Sr3GeO (Imma)

The starting structure is a guess, made by putting other elements into another crystal's structure, and relaxing or resizing it with learned potentials.

We optimised the atoms and lattice with plane-wave r2SCAN in our DFT code, keeping the symmetry. For comparison we relaxed it with the hybrid HSE06 (VASP), PBEsol (VASP) and the machine-learned potential MACE-MPA-0.

Computing times, on virtual CPUs of a shared AMD EPYC server
Method | k-points | One run
r2SCAN (our DFT code) | 5×5×5 | 49 s on 1 CPU
r2SCAN (VASP) | 5×5×5 | not given
PBEsol (VASP) | 5×5×5 | not given
r2SCAN+D3(BJ) (our DFT code) | 5×5×5 | 31 s on 1 CPU
OFR2 (VASP) | 5×5×5 | not given
revPBE0 (our DFT code) | 2×2×2 | 50 s on 1 CPU
HSE06 (VASP) | 2×2×2 | not given
MACE-MPA-0 | n/a | under 1 s on 1 CPU
One run is the wall time to compute the 10-atom cell from scratch, at fixed geometry with those k-points, plus any analysis of its bands, orbitals and charges, which differs between methods. Semilocal runs correct the energies, forces and stresses of revPBE0 (our DFT code) and HSE06 (VASP) for a coarse k-mesh, and a single run's time leaves them out.

The HSE06 k-mesh is coarse, which can put its gap about 0.1 eV off.

Property | Method and value
Band gap (eV) | r2SCAN gives 0.45, HSE06 gives 0.60, PBEsol gives 0.09
Formation energy (eV/atom) | r2SCAN gives −1.600, HSE06 gives −1.475, PBEsol gives −1.486, MACE-MPA-0 gives −1.479
Volume per atom (Å³) | r2SCAN gives 25.72, HSE06 gives 25.84, PBEsol gives 25.16, MACE-MPA-0 gives 25.80
Bulk modulus (GPa) | MACE-MPA-0 gives 48
Harmonic-mean electron mass (m_e) | r2SCAN gives 0.138, HSE06 gives 0.136
Harmonic-mean hole mass (m_e) | r2SCAN gives 0.13, HSE06 gives 0.12

In r2SCAN the gap is direct; the valence edge is mainly Ge p. revPBE0 typically makes a semiconductor's gap 0.6 eV too wide. The hybrid revPBE0 in our DFT code disagrees on the band gap, giving 1.28 eV.

A sample of this composition has been made, with a cell that fits Pnma (quoted by Ohashi et al., 2020).

At 0 K, r2SCAN finds a vibration that is very soft or unstable, though PBEsol finds no imaginary vibration at the zone centre.

Orthorhombic, Imma (No. 74), with a = 7.119 Å, b = 10.096 Å, c = 7.157 Å
O 4a (0, 0, 0)
Ge 4e (0, 1/4, 0.495)
Sr 4e (0, 3/4, 0.062), 8g (1/4, 0.0322, 1/4)

Sr has 4 Ge at 3.17 to 3.99 and 2 O at 2.54 to 2.56 Å.